Relaxed structures: SiO2

A uniaxial stress strained SiO2 along [0001]. Positive strain is tensile. The atoms and the rest of the lattice relaxed, so that the only stress is the imposed one.

SiO2 (P3221), relaxed in GAM (VASP):
{"group": "P3_221", "cell": {"a": 4.976, "c": 5.468}, "sites": [["O", "6c", 0.1598, 0.7444, 0.538], ["Si", "3a", 0, 0.4764, "1/3"]]}

SiO2 (P3221), +0.5% uniaxial strain along [0001], relaxed in r2SCAN (our DFT code):
{"group": "P3_221", "cell": {"a": 4.918, "c": 5.444}, "sites": [["O", "6c", 0.1453, 0.732, 0.5476], ["Si", "3a", 0, 0.4697, "1/3"]]}

SiO2 (P3221), +0.5% uniaxial strain along [0001], relaxed in PBEsol (our DFT code):
{"group": "P3_221", "cell": {"a": 4.947, "c": 5.469}, "sites": [["O", "6c", 0.1472, 0.7345, 0.5463], ["Si", "3a", 0, 0.4713, "1/3"]]}

SiO2 (P3221), +0.5% uniaxial strain along [0001], relaxed in GAM (VASP):
{"group": "P3_221", "cell": {"a": 4.971, "c": 5.495}, "sites": [["O", "6c", 0.161, 0.7455, 0.5368], ["Si", "3a", 0, 0.4771, "1/3"]]}

SiO2 (P3221), +0.5% uniaxial strain along [0001], relaxed in LDA (Quantum ESPRESSO):
{"group": "P3_221", "cell": {"a": 4.85, "c": 5.381}, "sites": [["O", "6c", 0.1327, 0.7222, 0.5555], ["Si", "3a", 0, 0.4639, "1/3"]]}

SiO2 (P3221), +1% uniaxial strain along [0001], relaxed in r2SCAN (our DFT code):
{"group": "P3_221", "cell": {"a": 4.915, "c": 5.471}, "sites": [["O", "6c", 0.1465, 0.7331, 0.5464], ["Si", "3a", 0, 0.4704, "1/3"]]}

SiO2 (P3221), +1% uniaxial strain along [0001], relaxed in GAM (VASP):
{"group": "P3_221", "cell": {"a": 4.967, "c": 5.522}, "sites": [["O", "6c", 0.1623, 0.7468, 0.5355], ["Si", "3a", 0, 0.4779, "1/3"]]}

SiO2 (P3221), +1% uniaxial strain along [0001], relaxed in LDA (Quantum ESPRESSO):
{"group": "P3_221", "cell": {"a": 4.848, "c": 5.408}, "sites": [["O", "6c", 0.1337, 0.7231, 0.5544], ["Si", "3a", 0, 0.4646, "1/3"]]}

SiO2 (P3221), +1.5% uniaxial strain along [0001], relaxed in r2SCAN (our DFT code):
{"group": "P3_221", "cell": {"a": 4.913, "c": 5.498}, "sites": [["O", "6c", 0.1479, 0.7342, 0.5451], ["Si", "3a", 0, 0.4712, "1/3"]]}

SiO2 (P3221), +1.5% uniaxial strain along [0001], relaxed in GAM (VASP):
{"group": "P3_221", "cell": {"a": 4.964, "c": 5.55}, "sites": [["O", "6c", 0.1638, 0.7482, 0.5341], ["Si", "3a", 0, 0.4787, "1/3"]]}

SiO2 (P3221), +1.5% uniaxial strain along [0001], relaxed in LDA (Quantum ESPRESSO):
{"group": "P3_221", "cell": {"a": 4.846, "c": 5.435}, "sites": [["O", "6c", 0.1349, 0.724, 0.5532], ["Si", "3a", 0, 0.4653, "1/3"]]}

SiO2 (P3221), +1.5% uniaxial strain along [0001], other dimensions held, relaxed in r2SCAN (our DFT code):
{"group": "P3_221", "cell": {"a": 4.921, "c": 5.498}, "sites": [["O", "6c", 0.1491, 0.7352, 0.5444], ["Si", "3a", 0, 0.4717, "1/3"]]}

SiO2 (P3221), +1.5% uniaxial strain along [0001], other dimensions held, relaxed in PBEsol (our DFT code):
{"group": "P3_221", "cell": {"a": 4.95, "c": 5.524}, "sites": [["O", "6c", 0.1511, 0.7378, 0.543], ["Si", "3a", 0, 0.4733, "1/3"]]}

SiO2 (P3221), +1.5% uniaxial strain along [0001], other dimensions held, relaxed in GAM (VASP):
{"group": "P3_221", "cell": {"a": 4.976, "c": 5.55}, "sites": [["O", "6c", 0.1662, 0.7501, 0.5326], ["Si", "3a", 0, 0.4797, "1/3"]]}

SiO2 (P3221), +1.5% uniaxial strain along [0001], other dimensions held, relaxed in LDA (Quantum ESPRESSO):
{"group": "P3_221", "cell": {"a": 4.852, "c": 5.435}, "sites": [["O", "6c", 0.1358, 0.7247, 0.5528], ["Si", "3a", 0, 0.4657, "1/3"]]}
